Relaxed structures: WMo4C5

Films of WMo4C5 with (010) faces were cut to different thicknesses. Each has the bulk's composition, and bare surfaces. Indices refer to the conventional cell of the ordered crystal (Amm2). On the hexagonal axes of the simpler crystal in which Mo and W aren't told apart, (010) is of the type {11-20}. The in-plane lattice was held at the bulk's, and all atoms relaxed.

The (010) surface of WMo4C5 (Amm2), 7.2 Å film, relaxed in PBEsol:
10
Lattice="5.009 0 0 0 2.8101 0 0 0 18.7919" pbc="T T F"
Mo 0.595 0 6.598
C 2.047 1.405 6.666
Mo 3.017 0 7.95
C 4.678 1.405 7.951
W 0.516 0 9.396
C 2.184 1.405 9.396
Mo 3.017 0 10.842
C 4.678 1.405 10.841
C 2.047 1.405 12.126
Mo 0.595 0 12.194

The (010) surface of WMo4C5 (Amm2), 14.5 Å film, relaxed in PBEsol:
20
Lattice="5.009 0 0 0 2.8101 0 0 0 26.0267" pbc="T T F"
Mo 0.58 0 6.594
C 2.031 1.405 6.671
Mo 3.003 0 7.945
C 4.67 1.405 7.956
W 0.509 0 9.399
C 2.175 1.405 9.402
Mo 3.018 0 10.84
C 4.692 1.405 10.842
Mo 0.515 0 12.292
C 2.183 1.405 12.288
Mo 3.019 0 13.735
C 4.687 1.405 13.738
Mo 0.513 0 15.186
C 2.188 1.405 15.185
W 3.013 0 16.628
C 4.68 1.405 16.625
Mo 0.499 0 18.081
C 2.166 1.405 18.071
Mo 3.085 0 19.433
C 4.535 1.405 19.356

The (010) surface of WMo4C5 (Amm2), 21.7 Å film, relaxed in PBEsol:
30
Lattice="5.009 0 0 0 2.8101 0 0 0 33.2616" pbc="T T F"
Mo 0.573 0 6.595
C 2.024 1.405 6.67
Mo 2.998 0 7.945
C 4.664 1.405 7.959
W 0.502 0 9.401
C 2.169 1.405 9.403
Mo 3.012 0 10.842
C 4.684 1.405 10.844
Mo 0.511 0 12.292
C 2.178 1.405 12.291
Mo 3.018 0 13.734
C 4.683 1.405 13.737
Mo 0.512 0 15.182
C 2.188 1.405 15.189
W 3.019 0 16.631
C 4.682 1.405 16.631
Mo 0.512 0 18.08
C 2.188 1.405 18.073
Mo 3.018 0 19.527
C 4.683 1.405 19.524
Mo 0.511 0 20.969
C 2.178 1.405 20.971
Mo 3.012 0 22.42
C 4.684 1.405 22.418
W 0.502 0 23.861
C 2.169 1.405 23.858
Mo 2.998 0 25.316
C 4.664 1.405 25.303
C 2.024 1.405 26.591
Mo 0.573 0 26.666
